Computed properties of Zr3SnC4 (P-43m)

Zr3SnC4 was modelled from SiC (F-43m) by replacing Si by Sn, then replacing Sn by Zr, then replacing 25% of the Zr by Sn in an ordered pattern.

We optimised the atoms and lattice with plane-wave PBEsol in Quantum ESPRESSO, keeping the symmetry. We then ran the hybrid HSE06 (our DFT code) and GLLB-SC (GPAW) on the result. For comparison we relaxed it with the machine-learned potential PET-OMAD-S.

Computing times, on virtual CPUs of a shared Intel Xeon (Granite Rapids) server
Method | k-points | One run
PBEsol (Quantum ESPRESSO) | 5×5×5 | 2 min on 1 CPU
GLLB-SC (GPAW) | 5×5×5 | not given
HSE06 (our DFT code) | 3×3×3 | not given
PET-OMAD-S | n/a | under 1 s on 1 CPU
One run is the wall time to compute the 8-atom cell from scratch, at fixed geometry with those k-points, plus any analysis of its bands, orbitals and charges, which differs between methods.

The formation energy's elemental references include diamond-cubic C.

The crystal is cubic (P-43m). Its primitive cell in POSCAR format:
Zr3SnC4
1.0
0 -5.05 0
-5.05 0 0
0 0 -5.05
C Sn Zr
4 1 3
Direct
0.998 0.998 0.998
0.998 0.502 0.502
0.502 0.998 0.502
0.502 0.502 0.998
0.25 0.25 0.25
0.25 0.75 0.75
0.75 0.25 0.75
0.75 0.75 0.25

Zr has 4 C at 2.18 Å; Sn has 4 C at 2.20 Å.

Band gap (eV): PBEsol gives 0.31, HSE06 gives 1.27, GLLB-SC gives 1.21
Formation energy (eV/atom): PBEsol gives 0.097, PET-OMAD-S gives 0.095
Volume per atom (Å³): PBEsol gives 16.10, PET-OMAD-S gives 16.10
Bulk modulus (GPa): PBEsol gives 144, PET-OMAD-S gives 143
Harmonic-mean electron mass (m_e): PBEsol gives 0.308, GLLB-SC gives 0.304
Harmonic-mean hole mass (m_e): PBEsol gives 0.93, GLLB-SC gives 1.11
Shear modulus (GPa): PBEsol gives 39, PET-OMAD-S gives 40

In PBEsol the gap is direct in this ordered cell; the conduction edge is mainly Zr d and Sn s.

At 0 K, PBEsol finds no imaginary vibration at the zone centre. In PBEsol it is unstable against its elements.